Trigonal Al5N2PAs2 from first principles

The starting structure is that of AlAs (F-43m), with 2/5 of the As replaced by N and 1/5 of the As replaced by P in one ordered arrangement.

VASP relaxed the cell in PBE, with PBE PAW potentials (N, Al, P, As), a 520 eV cutoff, Gaussian smearing of 0.02 eV. A copy was also relaxed with the machine-learned potential PET-OMAD-S.

Computing times, on virtual CPUs of a shared server
Method | k-points | One run
PBE (VASP) | 9×9×9 | 3.6 min on 1 CPU
PET-OMAD-S | n/a | under 1 s on 1 CPU
One run is the wall time to compute the 10-atom cell from scratch, at fixed geometry with those k-points, plus any analysis of its bands, orbitals and charges, which differs between methods.

The formation energy's elemental references include orthorhombic P. The hardness isn't simulated, but is estimated as 0.151 times the shear modulus, by Teter's empirical rule. In tests on known covalent crystals, that was typically within 20% of the measured hardness, and at times 50% off. It leaves out the hardening of real samples by alloying, dopants and other defects.

The crystal is trigonal (R3m). Its primitive cell in fractional coordinates:
a, b, c = 3.64, 3.64, 15.293 Å; α, β, γ = 90°, 96.83°, 60°
N 0.485 0.7575 0.7275
N 0.7127 0.1437 0.569
Al 0.9952 0.0024 0.9928
Al 0.1739 0.4131 0.7608
Al 0.4019 0.799 0.6029
Al 0.6292 0.1854 0.4439
Al 0.8067 0.5966 0.21
P 0.0992 0.9504 0.1487
As 0.2818 0.3591 0.9227
As 0.9144 0.5428 0.3716

Formation energy (eV/atom): PBE gives −0.493, PET-OMAD-S gives −0.510
Volume per atom (Å³): PBE gives 17.38, PET-OMAD-S gives 16.88
Bulk modulus (GPa): PBE gives 91, PET-OMAD-S gives 93
Vickers hardness estimate (GPa): PBE gives 4.1, PET-OMAD-S gives 5.0

It has no band gap in PBE. mBJ in the program VASP has no result, as it failed a test of convergence.

At 0 K, PBE finds no imaginary vibration at the zone centre.